Relaxed structures: Sr2Pd2Ag

Films of Sr2Pd2Ag with (100) faces were cut to different thicknesses. Each has the bulk's composition, and bare surfaces. Indices refer to the conventional cell of the ordered crystal (P4/mbm). The in-plane lattice was held at the bulk's, and all atoms relaxed.

Sr2Pd2Ag (P4/mbm), relaxed in PBEsol:
{"group": "P4/mbm", "cell": {"a": 7.438, "c": 4.277}, "sites": [["Ag", "2b", 0, 0, 0.5], ["Pd", "4h", 0.1297, 0.3703, 0.5], ["Sr", "4g", 0.1746, 0.6746, 0]]}

The (100) surface of Sr2Pd2Ag (P4/mbm), 7.4 Å film, relaxed in r2SCAN:
10
Lattice="7.5947 0 0 0 4.2769 0 0 0 19.2988" pbc="T T F"
Sr 5.124 0 6.393
Pd 2.729 2.138 6.93
Ag 0.038 2.138 8.001
Pd 4.885 2.138 8.504
Sr 2.412 0 9.001
Sr 6.21 0 10.298
Pd 1.088 2.138 10.795
Ag 3.835 2.138 11.297
Pd 6.527 2.138 12.369
Sr 1.327 0 12.906

The (100) surface of Sr2Pd2Ag (P4/mbm), 7.4 Å film, relaxed in PBEsol:
10
Lattice="7.4383 0 0 0 4.2763 0 0 0 19.2988" pbc="T T F"
Sr 5.037 0 6.455
Pd 2.662 2.138 6.965
Ag 0.041 2.138 8.026
Pd 4.78 2.138 8.544
Sr 2.357 0 9.005
Sr 6.076 0 10.294
Pd 1.06 2.138 10.755
Ag 3.76 2.138 11.273
Pd 6.382 2.138 12.333
Sr 1.318 0 12.844

The (100) surface of Sr2Pd2Ag (P4/mbm), 11.1 Å film, relaxed in r2SCAN:
15
Lattice="7.5947 0 0 0 4.2769 0 0 0 23.0005" pbc="T T F"
Sr 5.095 0 6.313
Pd 2.727 2.138 6.868
Ag 0.037 2.138 7.889
Pd 4.897 2.138 8.427
Sr 2.433 0 8.95
Sr 6.229 0 10.155
Pd 1.054 2.138 10.627
Ag 3.797 2.138 11.5
Pd 6.541 2.138 12.374
Sr 1.366 0 12.846
Sr 5.161 0 14.051
Pd 2.698 2.138 14.573
Ag 7.558 2.138 15.111
Pd 4.868 2.138 16.133
Sr 2.5 0 16.688

The (100) surface of Sr2Pd2Ag (P4/mbm), 11.1 Å film, relaxed in PBEsol:
15
Lattice="7.4383 0 0 0 4.2763 0 0 0 23.0005" pbc="T T F"
Sr 4.995 0 6.444
Pd 2.643 2.138 6.956
Ag 7.434 2.138 7.948
Pd 4.736 2.138 8.577
Sr 2.345 0 8.983
Sr 6.086 0 10.196
Pd 1.026 2.138 10.628
Ag 3.719 2.138 11.5
Pd 6.412 2.138 12.372
Sr 1.352 0 12.804
Sr 5.093 0 14.018
Pd 2.703 2.138 14.424
Ag 0.005 2.138 15.053
Pd 4.796 2.138 16.044
Sr 2.443 0 16.557

The (100) surface of Sr2Pd2Ag (P4/mbm), 14.8 Å film, relaxed in r2SCAN:
20
Lattice="7.5947 0 0 0 4.2769 0 0 0 26.7022" pbc="T T F"
Sr 5.099 0 6.208
Pd 2.738 2.138 6.795
Ag 0.072 2.138 7.823
Pd 4.944 2.138 8.292
Sr 2.457 0 8.891
Sr 6.226 0 10.074
Pd 1.033 2.138 10.555
Ag 3.766 2.138 11.478
Pd 6.533 2.138 12.343
Sr 1.308 0 12.781
Sr 5.106 0 13.921
Pd 2.736 2.138 14.359
Ag 7.563 2.138 15.224
Pd 4.831 2.138 16.147
Sr 2.429 0 16.628
Sr 6.254 0 17.811
Pd 1.147 2.138 18.41
Ag 3.869 2.138 18.879
Pd 6.535 2.138 19.907
Sr 1.302 0 20.494

The (100) surface of Sr2Pd2Ag (P4/mbm), 14.8 Å film, relaxed in PBEsol:
20
Lattice="7.4383 0 0 0 4.2763 0 0 0 26.7022" pbc="T T F"
Sr 5.016 0 6.438
Pd 2.666 2.138 6.945
Ag 0.02 2.138 7.946
Pd 4.759 2.138 8.57
Sr 2.366 0 8.978
Sr 6.111 0 10.189
Pd 1.027 2.138 10.624
Ag 3.736 2.138 11.468
Pd 6.454 2.138 12.439
Sr 1.318 0 12.79
Sr 5.037 0 13.912
Pd 2.735 2.138 14.263
Ag 0.017 2.138 15.234
Pd 4.746 2.138 16.078
Sr 2.392 0 16.514
Sr 6.085 0 17.725
Pd 1.04 2.138 18.132
Ag 3.739 2.138 18.756
Pd 6.385 2.138 19.757
Sr 1.297 0 20.265

The (100) surface of Sr2Pd2Ag (P4/mbm), 18.5 Å film, relaxed in r2SCAN:
25
Lattice="7.5947 0 0 0 4.2769 0 0 0 30.4038" pbc="T T F"
Sr 5.009 0 6.122
Pd 2.658 2.138 6.72
Ag 7.593 2.138 7.745
Pd 4.866 2.138 8.212
Sr 2.388 0 8.822
Sr 6.164 0 9.993
Pd 0.972 2.138 10.486
Ag 3.709 2.138 11.418
Pd 6.481 2.138 12.253
Sr 1.274 0 12.722
Sr 5.109 0 13.86
Pd 2.772 2.138 14.266
Ag 0 2.138 15.202
Pd 4.823 2.138 16.138
Sr 2.486 0 16.543
Sr 6.32 0 17.681
Pd 1.113 2.138 18.151
Ag 3.886 2.138 18.986
Pd 6.623 2.138 19.918
Sr 1.431 0 20.411
Sr 5.206 0 21.582
Pd 2.728 2.138 22.191
Ag 0.002 2.138 22.659
Pd 4.937 2.138 23.684
Sr 2.586 0 24.282

The (100) surface of Sr2Pd2Ag (P4/mbm), 18.5 Å film, relaxed in PBEsol:
25
Lattice="7.4383 0 0 0 4.2763 0 0 0 30.4038" pbc="T T F"
Sr 4.995 0 6.404
Pd 2.648 2.138 6.92
Ag 0.004 2.138 7.924
Pd 4.743 2.138 8.539
Sr 2.349 0 8.956
Sr 6.09 0 10.162
Pd 1.004 2.138 10.601
Ag 3.714 2.138 11.451
Pd 6.428 2.138 12.415
Sr 1.299 0 12.775
Sr 5.019 0 13.901
Pd 2.737 2.138 14.255
Ag 0 2.138 15.202
Pd 4.701 2.138 16.149
Sr 2.419 0 16.503
Sr 6.14 0 17.629
Pd 1.01 2.138 17.989
Ag 3.724 2.138 18.953
Pd 6.435 2.138 19.802
Sr 1.348 0 20.242
Sr 5.089 0 21.448
Pd 2.695 2.138 21.865
Ag 7.435 2.138 22.48
Pd 4.79 2.138 23.484
Sr 2.443 0 24
